Relaxed structures from a DFT study of interstitial C in Pb2ZrTiO6 (R3m)

They can include metastable forms and reference structures, such as a clean host or a free molecule. Learned potentials proposed many of the starting structures, and made any amorphous part.

A periodic cell (CO36Pb12Ti6Zr6, charge +2), relaxed in r2SCAN:
61
Lattice="5.7339 -6.621 -4.7477 -2.867 8.2762 -4.7477 5.7339 6.621 4.7477" pbc="T T T"
O 4.161 2.366 -7.573
Ti 2.925 1.677 -6.288
O 5.895 -1.604 -5.396
O 2.831 3.336 -5.294
Pb 0.228 3.497 -5.253
O 4.231 0.819 -5.201
O 7.122 5.75 -5.246
O 1.333 5.791 -5.155
O 4.293 5.937 -5.234
Pb 5.881 3.179 -4.832
C 5.189 -4.422 -4.589
Zr 5.743 -0.108 -3.97
Zr 8.602 4.896 -3.902
Zr 3.032 5.014 -3.856
O -1.221 4.221 -2.951
O 4.211 8.966 -2.875
O 4.204 -0.939 -2.83
O 7.283 -0.771 -2.814
O 5.697 1.663 -2.83
O 1.597 3.979 -2.78
O 4.438 4.022 -2.849
O 7.162 3.951 -2.788
O 8.482 6.654 -2.825
O 1.44 9.041 -2.844
O 2.744 6.673 -2.744
Pb 3.164 1.708 -2.645
Pb 0.239 6.751 -2.553
Pb 8.322 1.508 -2.549
O 6.941 8.844 -2.454
Pb 5.911 6.698 -2.449
Pb 5.912 -3.15 -2.336
Ti 0.082 3.522 -1.914
Ti 8.707 -1.655 -1.505
Ti 2.917 -1.607 -1.518
Ti 5.758 3.325 -1.464
Ti 2.969 8.286 -1.475
O 2.704 0.037 -0.566
O 4.127 2.536 -0.562
O 10.012 2.743 -0.604
O 2.875 9.921 -0.555
O 8.682 0.015 -0.531
O 7.088 2.351 -0.473
O 5.742 4.878 -0.482
O 4.293 7.414 -0.474
O 1.422 7.575 -0.478
O 4.228 12.468 -0.55
O 7.254 7.257 -0.417
O 0.693 2.437 -0.203
Pb 8.475 5.192 -0.163
Pb 3.035 14.557 -0.171
Pb 5.867 0.062 -0.077
Pb 3.015 5.007 -0.082
Zr 2.887 1.633 0.902
Zr 8.711 1.595 0.898
Zr 5.76 6.736 0.945
O 2.664 3.393 1.914
O 7.205 5.586 1.885
O 4.26 5.656 1.918
O 8.544 3.223 2.102
O 5.789 8.352 2.074
Pb 5.956 3.402 2.17

A periodic cell (CO36Pb12Ti6Zr6, charge +4), relaxed in r2SCAN:
61
Lattice="5.7339 -6.621 -4.7477 -2.867 8.2762 -4.7477 5.7339 6.621 4.7477" pbc="T T T"
O 4.183 2.44 -7.539
O 0.617 4.481 -7.062
C 1.428 3.54 -6.733
Ti 3.014 1.456 -6.344
O 2.257 3.539 -5.73
O 4.3 5.77 -5.291
O 7.145 5.779 -5.259
O 5.674 -1.67 -5.227
O 4.258 0.884 -5.156
O 1.378 6.178 -4.986
Pb 3.039 -1.545 -4.925
Pb 5.84 3.439 -4.859
Zr 5.782 0.12 -3.856
Zr 8.603 5.001 -3.912
Zr 2.827 5.061 -3.935
O 4.231 3.926 -2.967
Pb 6.147 -2.912 -2.859
O 1.308 4.019 -2.857
O 6.953 4.243 -2.866
O 1.456 8.871 -2.918
O 4.252 -0.986 -2.82
O 7.272 -0.871 -2.84
O 5.808 1.771 -2.759
O 8.586 6.684 -2.76
O 4.195 9.108 -2.787
Pb 8.81 1.621 -2.662
O 2.965 6.608 -2.71
O 7.16 9.094 -2.721
Pb 2.899 1.881 -2.497
Pb 5.729 6.542 -2.507
Pb 0.227 6.718 -2.55
Ti 5.713 3.334 -1.556
Ti 8.672 -1.655 -1.51
Ti -0.001 3.381 -1.453
Ti 2.914 8.321 -1.505
Ti 2.891 -1.552 -1.423
O 2.634 0.056 -0.607
O 4.266 2.457 -0.571
O 5.505 5.036 -0.647
O 1.419 7.419 -0.553
O 4.329 12.323 -0.564
O 8.582 -0.005 -0.514
O 1.358 2.482 -0.461
O 7.223 7.422 -0.496
O 2.749 9.888 -0.455
O 10.026 2.476 -0.414
O 7.1 2.715 -0.408
O 4.22 7.496 -0.373
Pb 0.121 0.271 -0.312
Pb 3.02 5.161 -0.209
Pb 5.64 -0.029 -0.15
Pb 5.465 9.812 0.145
Zr 8.403 1.613 0.618
Zr 5.871 6.564 0.836
Zr 2.895 1.69 0.884
O 7.263 5.38 1.803
O 4.288 5.683 1.939
O 2.879 3.373 1.967
O 4.243 10.589 1.989
O 5.655 8.211 2.052
Pb 5.717 3.442 2.249

A periodic cell (CO36Pb12Ti6Zr6), relaxed in r2SCAN:
61
Lattice="5.7339 -6.621 -4.7477 -2.867 8.2762 -4.7477 5.7339 6.621 4.7477" pbc="T T T"
O 4.254 2.487 -7.617
O 1.565 2.592 -7.461
Ti 2.854 1.641 -6.211
C 1.268 5.288 -5.562
O 5.822 -1.64 -5.277
O 4.342 0.761 -5.297
O 4.198 5.91 -5.313
O 3.221 3.209 -5.196
O 7.033 5.739 -5.184
Pb 5.673 3.201 -4.863
O 1.25 6.292 -4.762
Zr 2.897 4.929 -3.878
Zr 8.562 4.956 -3.922
Zr 5.643 -0.064 -3.829
O 7.27 -0.799 -2.857
O 5.738 1.763 -2.888
O -1.217 4.229 -2.919
O 4.567 4.217 -2.899
O 8.694 6.739 -2.86
O 4.265 9.134 -2.872
O 7.259 4.002 -2.755
O 1.56 9.039 -2.814
O 4.259 -0.935 -2.708
O 1.518 4.088 -2.726
O 3.13 6.699 -2.733
Pb 2.631 1.643 -2.554
Pb 6.006 -3.512 -2.546
Pb 8.408 1.636 -2.516
Pb 5.613 6.551 -2.503
Pb -0.215 6.525 -2.43
Ti 2.771 -1.593 -1.614
Ti 8.643 -1.684 -1.506
Ti -0.027 3.318 -1.525
Ti 5.697 3.289 -1.536
Ti 2.811 8.204 -1.543
O 2.618 0.151 -0.612
O 7.089 2.364 -0.596
O 9.986 2.57 -0.596
O 3.042 9.949 -0.555
O 4.186 12.547 -0.607
O 8.523 -0.005 -0.505
O 1.366 2.567 -0.47
O 4.274 2.59 -0.545
O 5.86 4.979 -0.547
O 1.523 7.474 -0.468
O 7.234 7.511 -0.479
O 4.416 7.56 -0.521
Pb 8.404 4.935 -0.2
Pb 5.536 9.743 -0.163
Pb 0.18 -0.042 -0.085
Pb 6.042 0.029 -0.14
Pb 2.647 4.885 -0.127
Zr 2.974 1.611 0.824
Zr 8.714 1.677 0.851
Zr 5.633 6.571 0.877
O 8.26 3.478 1.673
O 7.289 5.882 1.817
O 2.737 3.392 1.912
O 5.82 8.392 1.897
O 4.236 5.719 1.993
Pb 5.897 3.145 2.203

A periodic cell (CO36Pb12Ti6Zr6, charge -2), relaxed in r2SCAN:
61
Lattice="5.7339 -6.621 -4.7477 -2.867 8.2762 -4.7477 5.7339 6.621 4.7477" pbc="T T T"
O 4.323 2.332 -7.602
O 1.584 2.658 -7.435
Ti 2.859 1.64 -6.24
C 1.231 5.219 -5.544
O 5.863 -1.631 -5.302
O 4.297 0.724 -5.289
O 4.219 5.927 -5.332
O 3.221 3.195 -5.205
O 7.029 5.731 -5.18
Pb 5.655 3.266 -4.855
O 1.274 6.395 -4.721
Zr 5.689 -0.024 -3.888
Zr 2.814 4.943 -3.948
Zr 8.58 4.954 -3.895
O 7.335 -0.757 -2.899
O 5.706 1.768 -2.909
O -1.232 4.191 -2.913
O 4.533 4.228 -2.908
O 1.575 8.999 -2.917
O 4.288 -0.936 -2.774
O 1.474 3.976 -2.807
O 7.235 3.977 -2.784
O 3.092 6.679 -2.792
O 8.61 6.712 -2.846
O 4.31 9.024 -2.848
Pb 5.698 -3.311 -2.489
Pb 8.489 1.64 -2.46
Pb 2.703 1.655 -2.487
Pb 5.517 6.513 -2.504
Pb -0.137 6.608 -2.473
Ti 2.881 -1.668 -1.578
Ti 8.646 -1.681 -1.508
Ti -0.002 3.315 -1.493
Ti 5.715 3.28 -1.532
Ti 2.845 8.256 -1.515
O 8.63 0.017 -0.555
O 2.627 0.155 -0.645
O 7.116 2.378 -0.595
O 4.285 2.544 -0.572
O 2.962 9.951 -0.604
O 4.113 12.598 -0.602
O 1.431 2.58 -0.477
O 9.985 2.62 -0.543
O 5.853 4.943 -0.55
O 4.24 7.352 -0.497
O 1.439 7.518 -0.547
O 7.218 7.514 -0.471
Pb 0.216 -0.067 -0.157
Pb 8.418 4.946 -0.163
Pb 5.716 9.945 -0.158
Pb 5.869 -0.007 -0.071
Pb 2.752 4.93 -0.07
Zr 2.907 1.646 0.86
Zr 8.679 1.619 0.861
Zr 5.686 6.66 0.868
O 8.303 3.43 1.715
O 7.277 5.787 1.798
O 2.86 3.404 1.919
O 4.317 5.655 1.969
O 5.785 8.275 2.09
Pb 5.851 3.337 2.228

A periodic cell (CO36Pb12Ti6Zr6, charge -1, atomic moments summing to 0.7 μB), relaxed in r2SCAN:
61
Lattice="5.7339 -6.621 -4.7477 -2.867 8.2762 -4.7477 5.7339 6.621 4.7477" pbc="T T T"
O 4.276 2.428 -7.609
O 1.566 2.627 -7.439
Ti 2.86 1.638 -6.228
C 1.248 5.239 -5.545
O 5.84 -1.639 -5.278
O 4.325 0.754 -5.291
O 4.199 5.91 -5.34
O 3.218 3.21 -5.205
O 7.018 5.738 -5.165
Pb 5.658 3.235 -4.862
O 1.264 6.345 -4.751
Zr 5.654 -0.051 -3.859
Zr 2.856 4.947 -3.907
Zr 8.567 4.948 -3.915
O 7.3 -0.771 -2.883
O 5.758 1.769 -2.898
O -1.215 4.221 -2.914
O 4.552 4.227 -2.901
O 8.665 6.73 -2.86
O 1.567 9.034 -2.852
O 4.268 9.133 -2.855
O 7.25 4.011 -2.759
O 3.123 6.719 -2.78
O 4.273 -0.915 -2.721
O 1.496 4.08 -2.748
Pb 5.837 -3.427 -2.499
Pb 2.658 1.613 -2.524
Pb 8.401 1.595 -2.515
Pb -0.174 6.545 -2.456
Pb 5.586 6.524 -2.496
Ti 2.83 -1.634 -1.594
Ti 8.652 -1.692 -1.517
Ti -0.022 3.303 -1.519
Ti 5.697 3.283 -1.533
Ti 2.834 8.219 -1.519
O 2.612 0.155 -0.623
O 7.109 2.391 -0.593
O 4.289 2.562 -0.555
O 10.004 2.581 -0.566
O 3.003 9.953 -0.572
O 4.153 12.572 -0.609
O 8.537 0.002 -0.514
O 1.415 2.59 -0.483
O 5.861 4.965 -0.541
O 1.489 7.49 -0.502
O 4.34 7.457 -0.514
O 7.222 7.515 -0.488
Pb 8.387 4.933 -0.19
Pb 5.632 9.84 -0.159
Pb 0.202 -0.085 -0.122
Pb 5.965 -0.006 -0.108
Pb 2.652 4.867 -0.131
Zr 8.703 1.645 0.842
Zr 2.937 1.626 0.85
Zr 5.646 6.594 0.88
O 8.289 3.463 1.687
O 7.301 5.856 1.807
O 2.802 3.411 1.91
O 4.277 5.728 2.024
O 5.838 8.36 1.961
Pb 5.898 3.168 2.201

A periodic cell (CO36Pb12Ti6Zr6, charge +1, atomic moments summing to 0.7 μB), relaxed in r2SCAN:
61
Lattice="5.7339 -6.621 -4.7477 -2.867 8.2762 -4.7477 5.7339 6.621 4.7477" pbc="T T T"
O 4.144 2.393 -7.566
Ti 2.919 1.655 -6.28
O 5.897 -1.57 -5.391
O 2.811 3.316 -5.275
O 4.233 0.813 -5.202
Pb 0.194 3.475 -5.239
O 7.12 5.74 -5.244
O 4.318 5.954 -5.187
O 1.322 5.767 -5.142
Pb 5.896 3.194 -4.829
C 5.157 -4.431 -4.562
Zr 5.75 -0.096 -3.941
Zr 8.622 4.923 -3.909
Zr 3.008 5.004 -3.871
O 4.44 4.03 -2.864
O -1.207 4.238 -2.939
O 4.219 8.96 -2.883
O 4.221 -0.976 -2.836
O 7.296 -0.761 -2.812
O 5.678 1.673 -2.823
O 7.173 3.956 -2.804
O 8.486 6.673 -2.829
O 1.434 9.059 -2.842
O 1.617 3.959 -2.718
O 2.732 6.669 -2.744
Pb 3.135 1.725 -2.639
Pb 8.39 1.516 -2.535
Pb 0.232 6.742 -2.527
Pb 5.896 6.696 -2.454
Pb 5.834 -3.226 -2.389
O 6.938 8.847 -2.442
Ti 0.069 3.497 -1.861
Ti 8.68 -1.686 -1.505
Ti 2.903 -1.619 -1.498
Ti 5.762 3.318 -1.478
Ti 2.972 8.292 -1.495
O 9.987 2.767 -0.652
O 2.731 0.033 -0.566
O 4.111 2.553 -0.57
O 2.896 9.925 -0.555
O 4.251 12.44 -0.558
O 8.669 0.022 -0.548
O 7.09 2.364 -0.48
O 5.738 4.878 -0.497
O 4.299 7.42 -0.492
O 1.42 7.593 -0.481
O 7.256 7.252 -0.425
O 0.707 2.425 -0.205
Pb 5.919 0.055 -0.084
Pb 3.002 4.996 -0.076
Pb 8.505 5.169 -0.147
Zr 2.875 1.631 0.894
Zr 8.785 1.614 0.867
Zr 5.761 6.713 0.931
O 2.689 3.404 1.914
O 7.219 5.59 1.883
O 4.265 5.671 1.924
O 5.779 8.352 2.028
O 8.524 3.224 2.1
Pb 5.978 3.386 2.167
Pb 5.836 6.369 4.565

A periodic cell (CO36Pb12Ti6Zr6, charge +3, atomic moments summing to 0.8 μB), relaxed in r2SCAN:
61
Lattice="5.7339 -6.621 -4.7477 -2.867 8.2762 -4.7477 5.7339 6.621 4.7477" pbc="T T T"
O 4.255 2.292 -7.574
Ti 2.939 1.687 -6.331
O 5.843 -1.628 -5.43
O 2.845 3.374 -5.365
Pb 0.257 3.508 -5.299
O 4.179 0.813 -5.184
O 1.351 5.788 -5.205
O 7.12 5.815 -5.226
O 4.251 5.962 -5.228
O 4.558 -4.021 -4.992
Pb 5.828 3.159 -4.833
C 5.673 -4.267 -4.443
Zr 5.723 -0.13 -3.993
Zr 8.559 4.88 -3.919
Zr 3.005 4.986 -3.828
O 7.287 -0.804 -2.862
O 1.461 3.969 -2.918
O 4.203 8.905 -2.851
O 4.207 -0.949 -2.834
O 5.681 1.642 -2.828
O 4.39 4.005 -2.814
O 7.093 3.978 -2.827
O 8.469 6.638 -2.802
O 1.493 8.997 -2.834
O 2.715 6.644 -2.746
O 7.086 8.961 -2.694
Pb 8.305 1.501 -2.564
Pb 3.194 1.647 -2.597
Pb 0.176 6.73 -2.58
Pb 5.921 6.706 -2.47
Pb 5.902 -3.111 -2.258
Ti 0.027 3.493 -1.941
Ti 2.889 -1.595 -1.541
Ti 8.698 -1.636 -1.519
Ti 5.752 3.346 -1.466
Ti 2.905 8.273 -1.452
O 2.782 0.036 -0.571
O 8.669 0.045 -0.587
O 2.844 9.925 -0.569
O 7.164 2.432 -0.512
O 4.2 2.529 -0.522
O 5.765 4.916 -0.51
O 7.172 7.372 -0.474
O 1.368 7.566 -0.495
O 4.206 12.511 -0.524
O 4.21 7.374 -0.436
O 1.067 2.511 -0.26
Pb 8.449 5.207 -0.195
Pb 5.758 -0.047 -0.073
Pb 3.011 5.03 -0.093
Pb 2.987 14.545 -0.149
Zr 2.956 1.645 0.933
Zr 8.518 1.584 0.902
Zr 5.737 6.765 0.929
O 4.276 5.611 1.9
O 7.21 5.634 1.867
O 4.38 10.744 1.865
O 2.678 3.351 1.999
O 8.484 3.228 2.108
Pb 5.897 3.462 2.182
O 5.684 8.307 2.168

A periodic cell (CO36Pb12Ti6Zr6, charge +4), relaxed in r2SCAN:
61
Lattice="5.7339 -6.621 -4.7477 -2.867 8.2762 -4.7477 5.7339 6.621 4.7477" pbc="T T T"
O 4.138 2.568 -7.509
Ti 2.957 1.598 -6.254
O 1.542 5.852 -5.285
O 5.623 -1.653 -5.226
O 4.289 0.87 -5.238
Pb 5.971 3.145 -5.248
O 2.777 3.272 -5.171
O 4.487 5.77 -5.175
Pb 3.188 -1.697 -5.064
Pb 0.345 3.203 -4.984
Pb 5.584 -6.147 -4.756
Zr 5.84 0.018 -3.963
Zr 3.067 4.976 -3.931
Zr 8.638 4.873 -3.789
O 4.091 -0.701 -2.912
O 5.624 1.765 -2.829
O 1.314 4.207 -2.811
O 6.975 4.237 -2.848
O 2.787 6.712 -2.801
O 8.462 6.712 -2.799
O 4.136 9.129 -2.841
Pb 3.172 1.694 -2.681
O 1.381 9.099 -2.7
O 7.098 9.088 -2.704
O 7.062 -0.899 -2.612
O 4.218 4.067 -2.584
Pb 0.346 6.595 -2.618
Pb 5.968 6.789 -2.61
Pb 6.063 -3.361 -2.546
Pb 8.859 1.687 -2.547
Ti 8.603 -1.539 -1.754
Ti 5.82 3.33 -1.654
Ti 3.188 -1.634 -1.585
Ti 0.135 3.358 -1.597
Ti 2.964 8.309 -1.528
C 3.37 13.019 -1.273
O 2.145 12.769 -0.906
O 2.828 -0.059 -0.54
O 7.084 2.484 -0.502
O 10.015 2.498 -0.473
O 1.427 7.481 -0.524
O 4.333 7.518 -0.536
O 4.305 12.483 -0.546
O 8.615 -0.061 -0.433
O 1.367 2.55 -0.436
O 4.289 2.497 -0.437
Pb 3.106 4.811 -0.436
O 5.642 4.902 -0.384
O 7.173 7.467 -0.424
O 2.738 9.911 -0.429
Pb 6.074 -0.108 -0.276
Zr 2.863 1.528 0.728
Zr 5.677 6.64 0.765
Zr 8.588 1.784 0.895
Pb 5.582 2.922 1.542
O 3.985 5.983 1.787
O 8.554 3.528 1.92
O 2.893 3.404 1.994
O 5.662 8.368 1.964
O 4.272 10.725 2.075
O 6.606 5.474 2.486

A periodic cell (CO36Pb12Ti6Zr6, charge +2), relaxed in r2SCAN:
61
Lattice="5.7339 -6.621 -4.7477 -2.867 8.2762 -4.7477 5.7339 6.621 4.7477" pbc="T T T"
O 1.78 2.57 -7.701
O 4.467 2.33 -7.415
Ti 2.894 1.732 -6.251
O 5.668 -1.689 -5.273
O 1.431 5.69 -5.295
O 4.326 5.854 -5.255
O 7.188 5.881 -5.302
O 4.184 0.691 -5.241
O 2.912 3.292 -5.206
Pb 3.012 -1.629 -4.843
Pb 0.23 3.495 -4.809
Pb 5.548 3.344 -4.746
Zr 8.62 4.82 -3.99
Zr 5.716 -0.01 -3.858
Zr 2.876 5.156 -3.82
O 1.7 9.445 -3.184
O 8.59 6.661 -2.926
O 2.608 6.911 -2.906
O 4.315 -1.017 -2.778
O 7.29 -0.797 -2.822
O 5.569 1.742 -2.793
O 1.431 4.061 -2.814
O 7.103 4.055 -2.813
O 4.367 4.19 -2.849
Pb 8.828 1.461 -2.568
Pb 2.956 1.927 -2.566
Pb 6.13 6.334 -2.576
Pb 5.587 -3.26 -2.498
Pb -0.345 6.532 -2.525
O 4.916 8.743 -2.442
Ti 2.176 8.435 -1.713
C 4.132 8.221 -1.582
Ti 8.541 -1.664 -1.523
Ti 2.84 -1.643 -1.499
Ti 0.003 3.333 -1.527
Ti 5.79 3.271 -1.436
O 2.66 9.976 -0.669
O 8.752 0.03 -0.586
O 9.955 2.554 -0.611
O 4.172 2.659 -0.629
O 4.529 7.447 -0.646
O 7.213 7.469 -0.602
O 3.031 -0.022 -0.496
O 1.347 2.477 -0.527
O 5.799 4.952 -0.52
O 1.205 7.512 -0.503
O 4.345 12.424 -0.515
Pb 5.52 0.067 -0.366
O 6.99 2.341 -0.348
Pb 2.993 4.962 -0.064
Zr 2.712 1.694 0.792
Zr 8.726 1.685 0.786
Zr 5.942 6.643 0.871
O 4.279 5.837 1.801
O 8.661 3.339 1.917
O 2.935 3.472 1.859
O 7.354 5.756 1.938
O 5.658 8.371 1.888
O 4.433 10.766 1.853
Pb 5.576 3.416 2.147
Pb 5.624 6.432 4.594

A periodic cell (CO36Pb12Ti6Zr6, charge +2), relaxed in r2SCAN:
61
Lattice="5.7339 -6.621 -4.7477 -2.867 8.2762 -4.7477 5.7339 6.621 4.7477" pbc="T T T"
O 4.244 2.499 -7.579
Ti 2.878 1.67 -6.206
Ti 5.725 6.609 -5.883
O 5.813 -1.659 -5.348
O 2.838 3.316 -5.31
O 1.417 5.762 -5.302
O 4.337 0.863 -5.241
O 4.281 5.747 -5.21
O 7.162 5.779 -5.162
Pb 5.752 3.245 -4.785
Pb 2.875 -1.657 -4.747
Zr 5.774 -0.038 -3.907
Zr 2.834 4.952 -3.85
Zr 8.633 4.982 -3.822
O 1.29 3.922 -2.965
O 4.408 3.912 -2.982
O 2.762 6.859 -3.024
O 7.462 -1 -2.88
O 4.274 -0.884 -2.843
O 5.896 1.665 -2.843
O 7.121 4.081 -2.802
O 8.634 6.745 -2.799
O 7.256 9.075 -2.803
O 1.491 9.217 -2.815
O 4.189 9.156 -2.797
Pb 2.885 1.657 -2.501
Pb 8.614 1.814 -2.478
Pb -0.027 6.737 -2.479
Pb 5.607 -3.386 -2.445
Pb 5.842 6.672 -2.407
Pb 2.984 11.492 -2.431
Ti 2.867 -1.657 -1.456
Ti -0.018 3.302 -1.504
Ti 5.765 3.295 -1.52
Ti 2.865 8.318 -1.528
Pb 2.905 5.065 -0.913
O 1.435 2.463 -0.588
O 4.285 2.493 -0.593
O 5.625 4.962 -0.602
O 1.457 7.392 -0.605
O 4.236 7.356 -0.6
O 2.889 0.008 -0.485
O 7.162 2.535 -0.489
O 10.047 2.501 -0.481
O 7.146 7.434 -0.502
O 2.875 9.912 -0.49
O 4.324 12.415 -0.501
O 8.563 -0.008 -0.404
Pb 5.671 0.051 -0.069
Pb 5.707 9.892 -0.053
Pb 0.07 0.076 -0.004
Zr 2.873 1.724 0.822
Zr 8.6 1.677 0.899
Zr 5.702 6.58 0.869
C 2.874 4.966 1.314
O 8.6 3.435 1.931
O 2.868 3.649 1.861
O 4.012 5.62 1.893
O 7.197 5.725 1.914
O 5.578 8.266 1.918
O 4.349 10.646 1.942

A periodic cell (CO36Pb12Ti6Zr6, charge -2), relaxed in r2SCAN:
61
Lattice="5.7339 -6.621 -4.7477 -2.867 8.2762 -4.7477 5.7339 6.621 4.7477" pbc="T T T"
O 4.163 2.606 -7.658
Ti 2.843 1.694 -6.257
O 5.742 -1.623 -5.352
O 4.398 0.974 -5.35
O 2.862 3.394 -5.347
O 4.366 5.736 -5.328
O 1.452 5.894 -5.283
O 7.217 5.929 -5.331
O 1.573 0.966 -5.164
Pb 0.03 3.323 -4.809
Pb 5.769 3.268 -4.846
Zr 5.638 -0.031 -3.904
Zr 2.884 4.991 -3.912
Zr 8.604 5.001 -3.915
O 5.903 1.74 -2.955
O 7.091 4.08 -2.992
O 7.125 -0.945 -2.864
O 0.115 1.816 -2.879
O 4.301 3.949 -2.866
O 1.315 4.217 -2.903
O 1.444 8.925 -2.856
O 4.149 9.218 -2.888
O 3.068 6.69 -2.809
O 8.7 6.746 -2.841
O 7.216 9.073 -2.807
O 4.13 -0.667 -2.733
Pb 5.923 -3.361 -2.486
Pb 2.858 1.653 -2.501
Pb 8.502 1.689 -2.535
Pb -0.002 6.651 -2.483
Pb 5.599 6.653 -2.529
Ti 5.726 3.342 -1.557
Ti 2.901 -1.641 -1.51
Ti 8.65 -1.591 -1.52
Ti -0.022 3.318 -1.538
Ti 2.862 8.314 -1.508
C 6.043 5.17 -0.791
O 4.345 2.086 -0.669
O 8.436 0.038 -0.55
O 7.226 2.525 -0.592
O 1.499 2.61 -0.588
O 1.503 7.392 -0.557
O 2.763 9.932 -0.556
O 2.598 -0.051 -0.486
O 10.124 2.421 -0.547
O 4.354 7.638 -0.541
O 4.36 12.313 -0.541
Pb 8.338 4.986 -0.201
Pb 0.113 0.034 -0.081
Pb 5.821 0.092 -0.139
Pb 2.684 5.01 -0.096
O 5.13 4.435 0.031
Zr 2.94 1.678 0.825
Zr 8.655 1.684 0.849
Zr 5.676 6.642 0.878
O 2.918 3.45 1.832
O 8.564 3.457 1.863
O 4.052 6.014 1.948
O 4.335 10.671 1.885
O 7.104 5.696 1.955
Pb 5.909 3.319 2.251

A periodic cell (CO78Pb26Ti13Zr13, charge +2), relaxed in r2SCAN:
131
Lattice="11.4679 -3.3105 4.7477 8.6009 1.6552 -9.4954 2.867 8.2762 9.4954" pbc="T T T"
O 9.874 2.527 -7.61
Ti 8.658 1.652 -6.265
O 12.938 0.844 -5.27
O 15.777 0.773 -5.327
O 7.17 0.857 -5.29
O 10.038 0.903 -5.269
O 8.478 3.375 -5.35
Pb 11.542 3.242 -4.79
Zr 11.472 -0.042 -3.911
Zr 17.223 0.133 -3.844
Zr 8.619 4.898 -3.829
O 15.742 -0.93 -2.892
O 18.661 -0.921 -2.869
O 5.656 1.717 -2.882
O 11.53 1.733 -2.881
O 12.864 4.047 -2.854
O 10.115 4.077 -2.866
O 13.055 -0.741 -2.819
O 17.19 1.805 -2.786
O 7.039 4.027 -2.839
Pb 14.122 1.506 -2.527
Pb 11.551 6.639 -2.453
Pb 8.636 1.583 -2.445
Ti 14.348 -1.671 -1.486
Ti 5.777 3.34 -1.511
Ti 11.53 3.303 -1.474
O 8.686 -0.019 -0.567
O 7.162 2.363 -0.591
O 12.913 2.397 -0.559
O 10.063 2.461 -0.556
O 15.802 2.733 -0.625
O 12.889 7.382 -0.575
O 2.839 -0.073 -0.467
O 14.482 0.02 -0.549
O 11.504 4.922 -0.533
O 10.009 7.376 -0.541
O 4.412 2.319 -0.423
O 17.97 2.456 -0.288
Pb 17.326 -0.329 -0.17
Pb 11.493 0.036 -0.053
Pb 5.766 0.094 -0.082
Pb 14.34 5.122 -0.096
Pb 8.681 5.047 -0.038
C 16.744 2.182 0.104
Zr 8.627 1.664 0.827
Zr 14.453 1.594 0.928
Zr 2.922 1.657 0.876
Zr 11.493 6.655 0.9
O 12.802 0.763 1.827
O 13.028 5.729 1.842
O 11.39 -1.562 1.907
O 7.072 0.734 1.854
O 14.268 3.342 1.902
O 2.718 3.407 1.913
O 8.471 3.353 1.931
O 19.937 3.365 1.872
O 15.742 5.646 1.858
O 10.015 5.651 1.898
O 18.729 5.748 1.914
O 7.326 5.805 1.863
O 11.445 8.388 1.914
O 4.313 0.7 1.961
O 10.05 0.769 1.957
Pb 5.864 3.386 2.207
Pb 11.726 3.38 2.158
Pb 8.659 8.415 2.232
Pb 14.601 8.355 2.222
Pb 8.706 -1.599 2.306
Pb 14.471 -1.569 2.311
O 15.577 0.591 2.283
Pb 17.352 3.471 2.404
Ti 5.788 0.023 3.237
Ti 11.543 0.014 3.232
Ti 8.626 5.005 3.241
Ti 14.418 5 3.219
Ti 20.12 5.012 3.251
O 12.871 4.218 4.112
O 7.054 4.259 4.102
O 10.08 -0.806 4.222
O 12.948 -0.818 4.17
O 5.757 1.66 4.155
O 11.496 1.667 4.159
O 9.919 4.025 4.239
O 4.171 4.094 4.24
O 15.714 4.057 4.238
O 18.64 4.203 4.248
O 8.684 6.598 4.219
O 14.417 6.612 4.175
O 20.149 6.618 4.186
O 17.236 1.606 4.274
Pb 8.855 1.798 4.267
Pb 14.504 1.695 4.62
Pb 11.432 -3.242 4.707
Pb 5.714 6.573 4.703
Pb 11.472 6.656 4.706
Pb 17.317 6.701 4.688
Zr 5.697 3.32 5.539
Zr 11.601 3.369 5.546
Zr 8.598 8.222 5.626
Zr 17.233 3.346 5.679
O 7.406 2.639 6.437
O 10.187 2.335 6.632
O 13.109 2.586 6.6
O 5.671 5.041 6.598
O 11.44 5.092 6.592
O 12.848 7.379 6.621
O 10.155 7.451 6.641
O 15.775 2.342 6.699
O 17.123 5.087 6.674
O 7.106 7.334 6.673
O 4.375 7.37 6.662
Pb 11.694 -0.087 6.923
Pb 8.589 5.124 7.018
Pb 14.349 4.929 7.066
Ti 8.672 1.938 7.537
Ti 14.326 1.657 7.979
Ti 5.716 6.649 8.006
Ti 11.501 6.601 8.005
O 8.714 3.387 8.795
O 12.693 0.947 8.891
O 14.377 3.312 8.937
O 7.102 5.705 8.945
O 12.892 5.717 8.931
O 18.659 5.772 8.92
O 10.03 5.873 8.939
O 15.774 5.859 8.977
Pb 11.575 3.289 9.441
Zr 8.671 4.957 10.319
Zr 14.375 4.983 10.392
O 12.852 4.008 11.373
O 8.488 6.667 11.395
